Relaxed structures: TaNb2N3

A uniaxial stress strained TaNb2N3 along [010]. Positive strain is tensile. Indices refer to the conventional cell of the ordered crystal (Amm2). On the hexagonal axes of the simpler crystal in which Nb and Ta aren't told apart, [010] is of the type <11-20>. The atoms and the rest of the lattice relaxed, so that the only stress is the imposed one.

TaNb2N3 (Amm2), +1.5% uniaxial strain along [010], relaxed in PBEsol (VASP):
{"group": "Amm2", "cell": {"a": 2.857, "b": 2.975, "c": 15.154}, "sites": [["N", "2a", 0, 0, 0.1109], ["N", "2a", 0, 0, 0.4432], ["N", "2a", 0, 0, 0.7787], ["Nb", "2b", 0.5, 0, 0.2224], ["Nb", "2b", 0.5, 0, 0.556], ["Ta", "2b", 0.5, 0, 0.8888]]}

TaNb2N3 (Amm2), +3% uniaxial strain along [010], relaxed in PBEsol (VASP):
{"group": "Amm2", "cell": {"a": 2.851, "b": 3.019, "c": 15.084}, "sites": [["N", "2a", 0, 0, 0.1108], ["N", "2a", 0, 0, 0.4431], ["N", "2a", 0, 0, 0.7786], ["Nb", "2b", 0.5, 0, 0.2225], ["Nb", "2b", 0.5, 0, 0.5562], ["Ta", "2b", 0.5, 0, 0.8889]]}

TaNb2N3 (Amm2), +4.5% uniaxial strain along [010], relaxed in PBEsol (VASP):
{"group": "Amm2", "cell": {"a": 2.846, "b": 3.063, "c": 15.02}, "sites": [["N", "2a", 0, 0, 0.1106], ["N", "2a", 0, 0, 0.443], ["N", "2a", 0, 0, 0.7785], ["Nb", "2b", 0.5, 0, 0.2226], ["Nb", "2b", 0.5, 0, 0.5563], ["Ta", "2b", 0.5, 0, 0.889]]}

TaNb2N3 (Amm2), +4.5% uniaxial strain along [010], other dimensions held, relaxed in PBEsol (VASP):
{"group": "Amm2", "cell": {"a": 2.862, "b": 3.063, "c": 15.231}, "sites": [["N", "2a", 0, 0, 0.1109], ["N", "2a", 0, 0, 0.443], ["N", "2a", 0, 0, 0.7787], ["Nb", "2b", 0.5, 0, 0.2225], ["Nb", "2b", 0.5, 0, 0.5561], ["Ta", "2b", 0.5, 0, 0.8888]]}
